Computed properties of Zr2MoIn (P4/mmm)

Zr2MoIn was modelled from Zr2TaIn (P4/mmm) by replacing Ta by Mo.

Method
The geometry is from PBEsol (420 eV cutoff) under symmetry constraints. Values from the hybrid HSE06 follow a separate relaxation.

Computing times, on virtual CPUs of a shared AMD EPYC server
Method | k-points | One run
PBEsol | 10×10×5 | 22 s on 1 CPU
r2SCAN | 10×10×5 | 34 s on 1 CPU
HSE06 | 8×8×4 | 39 s on 2 CPUs
PBEsol+DMFT (w2dynamics) | 16×16×8 | not given
One run is the wall time to compute the 4-atom cell from scratch, at fixed geometry with those k-points, plus any analysis of its bands, orbitals and charges, which differs between methods. DMFT's k-points and times are for primitive cells, which can have fewer atoms, and one run covers its bands and all the iterations of its loop.

The plasma energy is the unscreened one, from the bands' slopes on the Fermi surface, which was sampled on a fine grid of its own, and not on the k-mesh. It is not the plasmon's energy, which is shifted by transitions between bands. Among metals that have been measured, Drude fits to optical data mostly come within 10% of such values for simple and noble metals. They are up to about 40% lower for transition metals and their compounds, and lower still for strongly correlated ones. The mean over directions is a root mean square. The resistivity is only the part that phonons cause in a perfect, ordered crystal, by the Boltzmann equation with harmonic phonons and no thermal expansion. In tests, half of 74 compounds measured 1.1 to 2 times r2SCAN's value, or 1.2 to 2.1 times PBEsol's, in part from their defects. A quarter measured more, carbides often several times as much, and a few about a third less than was computed. The mean over directions is the inverse of the mean conductivity, and is near a polycrystal's value. HSE06 tends to make a metal's bands too wide and its moments too large, so a GGA is often nearer to measurement.

Structure
The crystal is tetragonal, P4/mmm (No. 123), with a = 3.442 Å, c = 6.690 Å. Its sites are Zr 2g (0, 0, 0.225); In 1d (1/2, 1/2, 1/2); Mo 1c (1/2, 1/2, 0).

Stability
At 0 K, PBEsol finds no imaginary vibration in a supercell of 128 atoms.

Properties
Formation energy (eV/atom): PBEsol gives −0.256, HSE06 gives −0.286
Volume per atom (Å³): PBEsol gives 19.81, HSE06 gives 20.36
Resistivity from phonons at 300 K (mean over directions), in μΩ cm: PBEsol gives 34.1
Drude plasma energy (mean over directions), in eV: PBEsol gives 4.06

It has no band gap in PBEsol, and the states at the Fermi level are mainly Zr d and Mo d. It has none in HSE06 either. Dynamical mean-field theory (PBEsol+DMFT in w2dynamics; U = 3.2 eV and J = 0.53 eV on Mo d) describes the paramagnet at 600 K. Such results depend on U and J. The paramagnet is a Fermi liquid. It has a mass enhancement of 1.0 and no large unscreened d moment.